Relaxed structures: Ti4AlN3

In Ti4AlN3, every Al atom was replaced by Si, Cr or Mo. Each began in the structure of Ti4AlN3, and the atoms and the lattice relaxed within its symmetry.

Ti4CrN3 (P63/mmc), held on the lattice of Ti4AlN3, spin-polarized, relaxed in PBEsol (VASP):
{"group": "P6_3/mmc", "cell": {"a": 2.965, "c": 23.267}, "sites": [["Cr", "2c", "1/3", "2/3", 0.25], ["N", "2a", 0, 0, 0], ["N", "4f", "1/3", "2/3", 0.6061], ["Ti", "4e", 0, 0, 0.1564], ["Ti", "4f", "1/3", "2/3", 0.0537]]}
